Relaxed structures: NbNi3

Shear strain was applied to NbNi3 between [010] and [100]. The strain is the decrease of the right angle between them, in hundredths of a radian. Only the atoms relaxed in the strained cells.

NbNi3 (Pmmn), +0.75% shear strain between [010] and [100], relaxed in r2SCAN:
{"group": "P2/c", "cell": {"a": 4.215, "b": 4.512, "c": 6.564, "beta": 129.52}, "sites": [["Nb", "2e", 0, 0.1508, 0.75], ["Ni", "2f", 0.5, 0.1834, 0.25], ["Ni", "4g", 0.2491, 0.3415, 0.499]]}

NbNi3 (Pmmn), +0.75% shear strain between [010] and [100], relaxed in PBEsol:
{"group": "P2/c", "cell": {"a": 4.196, "b": 4.496, "c": 6.539, "beta": 129.48}, "sites": [["Nb", "2e", 0, 0.1516, 0.75], ["Ni", "2f", 0.5, 0.1828, 0.25], ["Ni", "4g", 0.2492, 0.3409, 0.4991]]}

NbNi3 (Pmmn), +0.75% shear strain between [010] and [100], relaxed in HSE06:
{"group": "P2/c", "cell": {"a": 4.229, "b": 4.497, "c": 6.542, "beta": 129.84}, "sites": [["Nb", "2e", 0, 0.1501, 0.75], ["Ni", "2f", 0.5, 0.1767, 0.25], ["Ni", "4g", 0.2499, 0.3413, 0.4998]]}

NbNi3 (Pmmn), +1.5% shear strain between [010] and [100], relaxed in r2SCAN:
{"group": "P2/c", "cell": {"a": 4.215, "b": 4.512, "c": 6.54, "beta": 129.27}, "sites": [["Nb", "2e", 0, 0.1508, 0.75], ["Ni", "2f", 0.5, 0.1833, 0.25], ["Ni", "4g", 0.2492, 0.3416, 0.499]]}

NbNi3 (Pmmn), +1.5% shear strain between [010] and [100], relaxed in PBEsol:
{"group": "P2/c", "cell": {"a": 4.196, "b": 4.496, "c": 6.515, "beta": 129.23}, "sites": [["Nb", "2e", 0, 0.1516, 0.75], ["Ni", "2f", 0.5, 0.1828, 0.25], ["Ni", "4g", 0.2493, 0.341, 0.4991]]}

NbNi3 (Pmmn), +1.5% shear strain between [010] and [100], relaxed in HSE06:
{"group": "P2/c", "cell": {"a": 4.229, "b": 4.497, "c": 6.518, "beta": 129.59}, "sites": [["Nb", "2e", 0, 0.15, 0.75], ["Ni", "2f", 0.5, 0.1767, 0.25], ["Ni", "4g", 0.2499, 0.3414, 0.4998]]}

NbNi3 (Pmmn), +2.25% shear strain between [010] and [100], relaxed in r2SCAN:
{"group": "P2/c", "cell": {"a": 4.215, "b": 4.512, "c": 6.516, "beta": 129.01}, "sites": [["Nb", "2e", 0, 0.1507, 0.75], ["Ni", "2f", 0.5, 0.1832, 0.25], ["Ni", "4g", 0.2493, 0.3416, 0.4991]]}

NbNi3 (Pmmn), +2.25% shear strain between [010] and [100], relaxed in PBEsol:
{"group": "P2/c", "cell": {"a": 4.196, "b": 4.496, "c": 6.491, "beta": 128.97}, "sites": [["Nb", "2e", 0, 0.1515, 0.75], ["Ni", "2f", 0.5, 0.1827, 0.25], ["Ni", "4g", 0.2494, 0.3411, 0.4992]]}

NbNi3 (Pmmn), +2.25% shear strain between [010] and [100], relaxed in HSE06:
{"group": "P2/c", "cell": {"a": 4.229, "b": 4.497, "c": 6.493, "beta": 129.34}, "sites": [["Nb", "2e", 0, 0.1499, 0.75], ["Ni", "2f", 0.5, 0.1766, 0.25], ["Ni", "4g", 0.2499, 0.3415, 0.4998]]}
